Relaxed structures: InGaSSe

One point defect at a time was put into InGaSSe: Ga vacancy (next to 1 Ga and 3 S); Se vacancy (next to 3 Ga); In interstitial. The perfect cell has 32 atoms. Its lattice was held, and the atoms relaxed.

InGaSSe (P3m1), relaxed in PBE+D3(BJ) (GPAW):
{"group": "P3m1", "cell": {"a": 3.812, "c": 16.106}, "sites": [["Ga", "1a", 0, 0, 0.1761], ["Ga", "1a", 0, 0, 0.3284], ["In", "1b", "1/3", "2/3", 0.6669], ["In", "1b", "1/3", "2/3", 0.8391], ["S", "1a", 0, 0, 0.9151], ["S", "1b", "1/3", "2/3", 0.3903], ["Se", "1a", 0, 0, 0.5802], ["Se", "1b", "1/3", "2/3", 0.104]]}

A neutral Ga vacancy (next to 1 Ga and 3 S) in InGaSSe (P3m1), 32-atom cell, spin-polarized, relaxed in PBE+D3(BJ) (GPAW):
{"group": "P3m1", "cell": {"a": 7.624, "c": 16.106}, "sites": [["Ga", "1a", 0, 0, 0.8647], ["Ga", "3d", 0.0175, 0.5088, 0.6539], ["Ga", "3d", 0.5064, 0.0127, 0.8091], ["In", "1c", "2/3", "1/3", 0.1643], ["In", "1c", "2/3", "1/3", 0.3371], ["In", "3d", 0.1655, 0.331, 0.337], ["In", "3d", 0.1669, 0.3337, 0.1638], ["S", "1a", 0, 0, 0.0865], ["S", "1c", "2/3", "1/3", 0.6085], ["S", "3d", 0.1579, 0.3159, 0.6172], ["S", "3d", 0.5002, 0.0003, 0.0872], ["Se", "1a", 0, 0, 0.4255], ["Se", "1c", "2/3", "1/3", 0.8913], ["Se", "3d", 0.0009, 0.5005, 0.4232], ["Se", "3d", 0.1768, 0.3537, 0.8919]]}

A neutral Se vacancy (next to 3 Ga) in InGaSSe (P3m1), 32-atom cell, relaxed in PBE+D3(BJ) (GPAW):
31
Lattice="3.8122 -6.6029 0 -7.6244 0 0 0 0 -16.1057" pbc="T T T"
Se -1.945 -5.485 -14.45
Se 1.808 -5.546 -14.367
Se -3.828 -2.224 -14.45
Ga -0.115 -4.059 -13.371
Ga -1.678 -1.352 -13.371
Ga -3.905 -4.443 -13.302
Ga -5.483 -0.952 -13.163
Ga -3.86 -4.417 -10.851
Ga -0.037 -4.382 -10.881
Ga -1.919 -1.123 -10.881
Ga -5.772 -1.118 -10.708
S 1.855 -5.519 -9.881
S -1.948 -5.49 -9.833
S -3.833 -2.224 -9.833
S -0.023 -2.202 -9.772
Se -3.832 -4.4 -6.73
Se -0.009 -4.406 -6.736
Se -5.726 -1.092 -6.732
Se -1.925 -1.087 -6.736
In -0.016 -2.197 -5.354
In -1.919 -5.494 -5.332
In 1.891 -5.499 -5.318
In -3.823 -2.197 -5.332
In -1.915 -5.497 -2.554
In -3.823 -2.192 -2.554
In -0.015 -2.197 -2.581
In 1.887 -5.501 -2.537
S -3.823 -4.395 -1.336
S -0.017 -4.38 -1.322
S -5.742 -1.102 -1.335
S -1.907 -1.107 -1.322

A neutral In interstitial in InGaSSe (P3m1), 32-atom cell, relaxed in PBE+D3(BJ) (GPAW):
{"group": "P3m1", "cell": {"a": 7.624, "c": 16.106}, "sites": [["Ga", "1b", "1/3", "2/3", 0.6846], ["Ga", "1b", "1/3", "2/3", 0.8353], ["Ga", "3d", 0.3235, 0.1617, 0.6826], ["Ga", "3d", 0.3309, 0.1655, 0.8339], ["In", "1a", 0, 0, 0.137], ["In", "1a", 0, 0, 0.3062], ["In", "1c", "2/3", "1/3", 0.513], ["In", "3d", 0.0017, 0.5008, 0.1547], ["In", "3d", 0.0072, 0.5036, 0.3259], ["S", "1a", 0, 0, 0.6138], ["S", "1b", "1/3", "2/3", 0.0781], ["S", "3d", 0.0023, 0.5012, 0.6227], ["S", "3d", 0.3446, 0.1723, 0.0751], ["Se", "1a", 0, 0, 0.9066], ["Se", "1b", "1/3", "2/3", 0.4189], ["Se", "3d", 0.3154, 0.1577, 0.4076], ["Se", "3d", 0.5006, 0.0012, 0.9045]]}
